Relaxed structures: BeCdGe2As4

In BeCdGe2As4, every Be atom was replaced by Mg or Zn. Each began in the structure of BeCdGe2As4, and the atoms and the lattice relaxed within its symmetry.

BeCdGe2As4 (I-4), relaxed in PBEsol:
{"group": "I-4", "cell": {"a": 5.633, "c": 11.178}, "sites": [["As", "8g", 0.2249, 0.2466, 0.115], ["Be", "2a", 0, 0, 0], ["Cd", "2d", 0, 0.5, 0.75], ["Ge", "2b", 0, 0, 0.5], ["Ge", "2c", 0, 0.5, 0.25]]}

MgCdGe2As4 (I-4), relaxed in r2SCAN:
{"group": "I-4", "cell": {"a": 5.97, "c": 11.197}, "sites": [["As", "8g", 0.2229, 0.7468, 0.3768], ["Cd", "2d", 0, 0.5, 0.75], ["Ge", "2b", 0, 0, 0.5], ["Ge", "2c", 0, 0.5, 0.25], ["Mg", "2a", 0, 0, 0]]}
